Relaxed structures: Zr3N4

One point defect at a time was put into Zr3N4: N vacancy; Zr vacancy. The perfect cell has 28 atoms. Its lattice was held, and the atoms relaxed.

A neutral N vacancy in Zr3N4 (I-43d), 28-atom cell, relaxed in PBEsol (VASP):
{"group": "R3", "cell": {"a": 10.729, "c": 13.141}, "sites": [["N", "3a", 0, 0, 0.228], ["N", "3a", 0, 0, 0.49], ["N", "3a", 0, 0, 0.9726], ["N", "9b", 0.0084, 0.4834, 0.0071], ["N", "9b", 0.0117, 0.5256, 0.758], ["N", "9b", 0.0123, 0.526, 0.2575], ["N", "9b", 0.0174, 0.4887, 0.5047], ["Zr", "9b", 0.0406, 0.21, 0.2086], ["Zr", "9b", 0.043, 0.8342, 0.4593], ["Zr", "9b", 0.043, 0.8336, 0.9591], ["Zr", "9b", 0.0441, 0.2091, 0.7062]]}

A neutral Zr vacancy in Zr3N4 (I-43d), 28-atom cell, spin-polarized, relaxed in PBEsol (VASP):
{"group": "P-4", "cell": {"a": 7.587, "c": 7.587}, "sites": [["N", "4h", 0.0224, 0.7281, 0.1029], ["N", "4h", 0.0246, 0.3187, 0.6216], ["N", "4h", 0.2488, 0.454, 0.3737], ["N", "4h", 0.2731, 0.4593, 0.8637], ["Zr", "1c", 0.5, 0.5, 0], ["Zr", "2g", 0, 0.5, 0.2503], ["Zr", "4h", 0.1174, 0.2451, 0.8669], ["Zr", "4h", 0.2209, 0.5753, 0.6213]]}
